Zr4NbV3W4 (P2/m)

This crystal was modelled from ZrNbW (Imma) by replacing 75% of the Nb by V in an ordered pattern.

The DFT code relaxed the cell in r2SCAN, with the DFT code's soft PAW datasets, plane waves to 500 eV, Gaussian smearing of 0.1 eV. A copy was also relaxed with PBEsol and the machine-learned potential PET-OMAD-S.

Computing times, on virtual CPUs of a shared Intel Xeon server
Method | k-points | One run
r2SCAN | 6×6×4 | 3.7 min on 1 CPU
PBEsol | 6×6×4 | 2.4 min on 1 CPU
r2SCAN+SOC | 6×6×4 | 3.5 min on 4 CPUs
PET-OMAD-S | n/a | 1.3 s on 1 CPU
One run is the wall time to compute the 12-atom cell from scratch, at fixed geometry with those k-points, plus any analysis of its bands, orbitals and charges, which differs between methods.

The density of states is a broadened average over interpolated bands, and can be 20% or more from the value at the Fermi level itself.

Property | Method and value
Formation energy (eV/atom) | r2SCAN gives −0.062, PBEsol gives −0.070, PET-OMAD-S gives −0.061
Volume per atom (Å³) | r2SCAN gives 17.91, PBEsol gives 17.48, PET-OMAD-S gives 17.48
Bulk modulus (GPa) | PBEsol gives 190, PET-OMAD-S gives 162
Density of states within 0.4 eV of E_F (states/eV per atom) | r2SCAN gives 1.14, PBEsol gives 1.12
Shear modulus (GPa) | PBEsol gives 57, PET-OMAD-S gives 41
Debye temperature from elasticity (K) | PBEsol gives 299, PET-OMAD-S gives 254

It has no band gap in r2SCAN, and the states at the Fermi level are mainly V d and Zr d.

At 0 K, r2SCAN finds no imaginary vibration at the zone centre.

The crystal is monoclinic (P2/m). Its primitive cell in POSCAR format:
Zr4NbV3W4
1.0
-5.3086 0 0
0 -5.3623 0.0099
0 -0.0138 7.5479
Zr V Nb W
4 3 1 4
Direct
0.5 0.7503 0.1226
0 0.2479 0.6266
0 0.7521 0.3734
0.5 0.2497 0.8774
0 0.5 0
0.5 0 0.5
0 0 0
0.5 0.5 0.5
0.7526 0.2453 0.2446
0.2474 0.7547 0.7554
0.7526 0.7547 0.7554
0.2474 0.2453 0.2446